Relaxed structures: GaAl3As4

In GaAl3As4, every Al atom was replaced by B or In. Each began in the structure of GaAl3As4, and the atoms and the lattice relaxed within its symmetry.

GaAl3As4 (R3m), relaxed in PBE:
{"group": "R3m", "cell": {"a": 4.055, "c": 39.698}, "sites": [["Al", "3a", 0, 0, 0], ["Al", "3a", 0, 0, 0.2501], ["Al", "3a", 0, 0, 0.75], ["As", "3a", 0, 0, 0.1877], ["As", "3a", 0, 0, 0.4373], ["As", "3a", 0, 0, 0.6875], ["As", "3a", 0, 0, 0.9375], ["Ga", "3a", 0, 0, 0.4999]]}

GaB3As4 (R3m), relaxed in PBE:
{"group": "R3m", "cell": {"a": 3.548, "c": 35.422}, "sites": [["As", "3a", 0, 0, 0.1967], ["As", "3a", 0, 0, 0.4296], ["As", "3a", 0, 0, 0.6851], ["As", "3a", 0, 0, 0.9407], ["B", "3a", 0, 0, 0.2553], ["B", "3a", 0, 0, 0.7441], ["B", "3a", 0, 0, 0.9996], ["Ga", "3a", 0, 0, 0.499]]}
